Relaxed structures: Pd2AgSn2

In Pd2AgSn2, one Sn atom in 12 was replaced by Ga or Sb. All runs used one cell of 30 atoms, in which the atoms and the lattice relaxed.

Pd2AgSn2 (P-3m1), relaxed in r2SCAN (VASP):
{"group": "P-3m1", "cell": {"a": 4.581, "c": 5.443}, "sites": [["Ag", "1a", 0, 0, 0], ["Pd", "2d", "1/3", "2/3", 0.1782], ["Sn", "2d", "1/3", "2/3", 0.6753]]}

Pd2AgSn2 (P-3m1), relaxed in PBEsol (VASP):
{"group": "P-3m1", "cell": {"a": 4.537, "c": 5.417}, "sites": [["Ag", "1a", 0, 0, 0], ["Pd", "2d", "1/3", "2/3", 0.8234], ["Sn", "2d", "1/3", "2/3", 0.3242]]}

Ga substituting for Sn in Pd2AgSn2 (P-3m1), 1 in 12, relaxed in r2SCAN (VASP):
{"group": "P31m", "cell": {"a": 7.929, "c": 10.777}, "sites": [["Ag", "3c", 0, 0.3334, 0.0018], ["Ag", "3c", 0, 0.3374, 0.4964], ["Ga", "1a", 0, 0, 0.3383], ["Pd", "1a", 0, 0, 0.0951], ["Pd", "1a", 0, 0, 0.5782], ["Pd", "2b", "1/3", "2/3", 0.0906], ["Pd", "2b", "1/3", "2/3", 0.5898], ["Pd", "3c", 0, 0.6672, 0.9119], ["Pd", "3c", 0, 0.6765, 0.4098], ["Sn", "1a", 0, 0, 0.8358], ["Sn", "2b", "1/3", "2/3", 0.3385], ["Sn", "2b", "1/3", "2/3", 0.8383], ["Sn", "3c", 0, 0.67, 0.6618], ["Sn", "3c", 0, 0.6719, 0.1644]]}

Ga substituting for Sn in Pd2AgSn2 (P-3m1), 1 in 12, relaxed in PBEsol (VASP):
{"group": "P31m", "cell": {"a": 7.855, "c": 10.726}, "sites": [["Ag", "3c", 0, 0.662, 0.4966], ["Ag", "3c", 0, 0.6663, 0.0018], ["Ga", "1a", 0, 0, 0.3376], ["Pd", "1a", 0, 0, 0.0931], ["Pd", "1a", 0, 0, 0.5772], ["Pd", "2b", "1/3", "2/3", 0.0902], ["Pd", "2b", "1/3", "2/3", 0.5893], ["Pd", "3c", 0, 0.323, 0.4105], ["Pd", "3c", 0, 0.3326, 0.9128], ["Sn", "1a", 0, 0, 0.8358], ["Sn", "2b", "1/3", "2/3", 0.3389], ["Sn", "2b", "1/3", "2/3", 0.8387], ["Sn", "3c", 0, 0.328, 0.1643], ["Sn", "3c", 0, 0.3301, 0.6615]]}

Sb substituting for Sn in Pd2AgSn2 (P-3m1), 1 in 12, relaxed in r2SCAN (VASP):
{"group": "P31m", "cell": {"a": 7.921, "c": 10.938}, "sites": [["Ag", "3c", 0, 0.6634, 0.4991], ["Ag", "3c", 0, 0.6669, 0.0004], ["Pd", "1a", 0, 0, 0.4114], ["Pd", "1a", 0, 0, 0.9112], ["Pd", "2b", "1/3", "2/3", 0.4107], ["Pd", "2b", "1/3", "2/3", 0.9115], ["Pd", "3c", 0, 0.3297, 0.5893], ["Pd", "3c", 0, 0.3326, 0.0888], ["Sb", "1a", 0, 0, 0.6633], ["Sn", "1a", 0, 0, 0.1625], ["Sn", "2b", "1/3", "2/3", 0.1629], ["Sn", "2b", "1/3", "2/3", 0.6625], ["Sn", "3c", 0, 0.3332, 0.3366], ["Sn", "3c", 0, 0.3364, 0.8379]]}

Sb substituting for Sn in Pd2AgSn2 (P-3m1), 1 in 12, relaxed in PBEsol (VASP):
{"group": "P31m", "cell": {"a": 7.845, "c": 10.886}, "sites": [["Ag", "3c", 0, 0.3333, 0.9997], ["Ag", "3c", 0, 0.3365, 0.5009], ["Pd", "1a", 0, 0, 0.0879], ["Pd", "1a", 0, 0, 0.5874], ["Pd", "2b", "1/3", "2/3", 0.088], ["Pd", "2b", "1/3", "2/3", 0.5886], ["Pd", "3c", 0, 0.6674, 0.9119], ["Pd", "3c", 0, 0.6704, 0.4114], ["Sb", "1a", 0, 0, 0.337], ["Sn", "1a", 0, 0, 0.8376], ["Sn", "2b", "1/3", "2/3", 0.3378], ["Sn", "2b", "1/3", "2/3", 0.8375], ["Sn", "3c", 0, 0.6642, 0.1618], ["Sn", "3c", 0, 0.6668, 0.663]]}
